Relaxed structures: V2Ni9Ga

In V2Ni9Ga, one Ga atom in 4 was replaced by Si, Zn or Hg. All runs used one cell of 48 atoms, in which the atoms and the lattice relaxed.

V2Ni9Ga (P4/mmm), spin-polarized, relaxed in PBEsol:
{"group": "P4/mmm", "cell": {"a": 3.512, "c": 10.54}, "sites": [["Ga", "1a", 0, 0, 0], ["Ni", "1c", 0.5, 0.5, 0], ["Ni", "2e", 0, 0.5, 0.5], ["Ni", "2h", 0.5, 0.5, 0.3357], ["Ni", "4i", 0, 0.5, 0.1718], ["V", "2g", 0, 0, 0.3304]]}

V2Ni9Ga (P4/mmm), spin-polarized, relaxed in r2SCAN (doubtful):
{"group": "P4/mmm", "cell": {"a": 3.521, "c": 10.581}, "sites": [["Ga", "1a", 0, 0, 0], ["Ni", "1c", 0.5, 0.5, 0], ["Ni", "2e", 0, 0.5, 0.5], ["Ni", "2h", 0.5, 0.5, 0.3351], ["Ni", "4i", 0, 0.5, 0.1711], ["V", "2g", 0, 0, 0.3306]]}

Si substituting for Ga in V2Ni9Ga (P4/mmm), 1 in 4, spin-polarized, relaxed in PBEsol:
{"group": "I4/mmm", "cell": {"a": 7.016, "c": 21.055}, "sites": [["Ga", "2b", 0, 0, 0.5], ["Ga", "4c", 0, 0.5, 0], ["Ni", "8h", 0.2451, 0.2451, 0], ["Ni", "16m", 0.25, 0.25, 0.3325], ["Ni", "16n", 0, 0.2473, 0.0852], ["Ni", "16n", 0, 0.2501, 0.2501], ["Ni", "16n", 0, 0.2504, 0.4147], ["Si", "2a", 0, 0, 0], ["V", "4e", 0, 0, 0.1658], ["V", "4e", 0, 0, 0.3351], ["V", "8g", 0, 0.5, 0.1649]]}

Si substituting for Ga in V2Ni9Ga (P4/mmm), 1 in 4, spin-polarized, relaxed in r2SCAN (doubtful):
{"group": "I4/mmm", "cell": {"a": 7.032, "c": 21.138}, "sites": [["Ga", "2b", 0, 0, 0.5], ["Ga", "4c", 0, 0.5, 0], ["Ni", "8h", 0.2449, 0.2449, 0], ["Ni", "16m", 0.25, 0.25, 0.1672], ["Ni", "16n", 0, 0.2471, 0.0847], ["Ni", "16n", 0, 0.2501, 0.2501], ["Ni", "16n", 0, 0.2505, 0.4152], ["Si", "2a", 0, 0, 0], ["V", "4e", 0, 0, 0.1659], ["V", "4e", 0, 0, 0.335], ["V", "8g", 0, 0.5, 0.165]]}

Zn substituting for Ga in V2Ni9Ga (P4/mmm), 1 in 4, spin-polarized, relaxed in PBEsol:
{"group": "I4/mmm", "cell": {"a": 7.023, "c": 21.067}, "sites": [["Ga", "2b", 0, 0, 0.5], ["Ga", "4c", 0, 0.5, 0], ["Ni", "8h", 0.2493, 0.2493, 0.5], ["Ni", "16m", 0.25, 0.25, 0.3321], ["Ni", "16n", 0, 0.2498, 0.414], ["Ni", "16n", 0, 0.2501, 0.25], ["Ni", "16n", 0, 0.2501, 0.0859], ["V", "4e", 0, 0, 0.1647], ["V", "4e", 0, 0, 0.3347], ["V", "8g", 0, 0.5, 0.1649], ["Zn", "2a", 0, 0, 0]]}

Zn substituting for Ga in V2Ni9Ga (P4/mmm), 1 in 4, spin-polarized, relaxed in r2SCAN (doubtful):
{"group": "I4/mmm", "cell": {"a": 7.04, "c": 21.144}, "sites": [["Ga", "2b", 0, 0, 0.5], ["Ga", "4c", 0, 0.5, 0], ["Ni", "8h", 0.2492, 0.2492, 0.5], ["Ni", "16m", 0.25, 0.25, 0.3323], ["Ni", "16n", 0, 0.2498, 0.4143], ["Ni", "16n", 0, 0.2501, 0.25], ["Ni", "16n", 0, 0.2501, 0.0856], ["V", "4e", 0, 0, 0.1647], ["V", "4e", 0, 0, 0.3347], ["V", "8g", 0, 0.5, 0.1649], ["Zn", "2a", 0, 0, 0]]}

Hg substituting for Ga in V2Ni9Ga (P4/mmm), 1 in 4, spin-polarized, relaxed in PBEsol:
{"group": "I4/mmm", "cell": {"a": 7.051, "c": 21.188}, "sites": [["Ga", "2b", 0, 0, 0.5], ["Ga", "4c", 0, 0.5, 0], ["Hg", "2a", 0, 0, 0], ["Ni", "8h", 0.2416, 0.2416, 0.5], ["Ni", "16m", 0.2497, 0.2497, 0.3313], ["Ni", "16n", 0, 0.2489, 0.4128], ["Ni", "16n", 0, 0.2496, 0.2499], ["Ni", "16n", 0, 0.2559, 0.0882], ["V", "4e", 0, 0, 0.165], ["V", "4e", 0, 0, 0.3342], ["V", "8g", 0, 0.5, 0.166]]}

Hg substituting for Ga in V2Ni9Ga (P4/mmm), 1 in 4, spin-polarized, relaxed in r2SCAN (doubtful):
{"group": "I4/mmm", "cell": {"a": 7.069, "c": 21.267}, "sites": [["Ga", "2b", 0, 0, 0.5], ["Ga", "4c", 0, 0.5, 0], ["Hg", "2a", 0, 0, 0], ["Ni", "8h", 0.2412, 0.2412, 0.5], ["Ni", "16m", 0.2496, 0.2496, 0.3315], ["Ni", "16n", 0, 0.2488, 0.413], ["Ni", "16n", 0, 0.2498, 0.2499], ["Ni", "16n", 0, 0.2564, 0.088], ["V", "4e", 0, 0, 0.1651], ["V", "4e", 0, 0, 0.3341], ["V", "8g", 0, 0.5, 0.166]]}
